Relaxed structures: BaPdO3

The crystal structure of BaPdO3 was changed from P63mc to P63/mmc or Pm-3m. The composition was held, and the atoms and the lattice relaxed within each structure's symmetry.

BaPdO3 (P63mc), relaxed in LAK (VASP):
{"group": "P6_3mc", "cell": {"a": 5.794, "c": 5.391}, "sites": [["Ba", "2b", "1/3", "2/3", 0.0031], ["O", "6c", 0.1526, 0.3052, 0.3989], ["Pd", "2a", 0, 0, 0.1512]]}

BaPdO3 (P63mc), relaxed in vdW-DF-C09 (SIESTA):
{"group": "P6_3mc", "cell": {"a": 5.63, "c": 5.297}, "sites": [["Ba", "2b", "1/3", "2/3", 0.9773], ["O", "6c", 0.1568, 0.3136, 0.4055], ["Pd", "2a", 0, 0, 0.1572]]}

BaPdO3 (P63/mmc), unstable to distortion according to a learned potential, relaxed in LAK (VASP):
{"group": "P6_3/mmc", "cell": {"a": 5.774, "c": 5.307}, "sites": [["Ba", "2c", "1/3", "2/3", 0.25], ["O", "6h", 0.1549, 0.3098, 0.75], ["Pd", "2a", 0, 0, 0]]}

BaPdO3 (P63/mmc), unstable to distortion according to a learned potential, relaxed in vdW-DF-C09 (SIESTA):
{"group": "P6_3/mmc", "cell": {"a": 5.63, "c": 5.25}, "sites": [["Ba", "2c", "1/3", "2/3", 0.25], ["O", "6h", 0.1579, 0.3159, 0.75], ["Pd", "2a", 0, 0, 0]]}

BaPdO3 (Pm-3m), unstable to distortion according to a learned potential, relaxed in r2SCAN (VASP):
{"group": "Pm-3m", "cell": {"a": 4.056}, "sites": [["Ba", "1a", 0, 0, 0], ["O", "3c", 0, 0.5, 0.5], ["Pd", "1b", 0.5, 0.5, 0.5]]}

BaPdO3 (Pm-3m), unstable to distortion according to a learned potential, relaxed in PBEsol (VASP):
{"group": "Pm-3m", "cell": {"a": 4.029}, "sites": [["Ba", "1a", 0, 0, 0], ["O", "3c", 0, 0.5, 0.5], ["Pd", "1b", 0.5, 0.5, 0.5]]}

BaPdO3 (Pm-3m), unstable to distortion according to a learned potential, relaxed in LAK (VASP):
{"group": "Pm-3m", "cell": {"a": 4.111}, "sites": [["Ba", "1a", 0, 0, 0], ["O", "3c", 0, 0.5, 0.5], ["Pd", "1b", 0.5, 0.5, 0.5]]}

BaPdO3 (Pm-3m), unstable to distortion according to a learned potential, relaxed in vdW-DF-C09 (SIESTA):
{"group": "Pm-3m", "cell": {"a": 4.05}, "sites": [["Ba", "1a", 0, 0, 0], ["O", "3c", 0, 0.5, 0.5], ["Pd", "1b", 0.5, 0.5, 0.5]]}
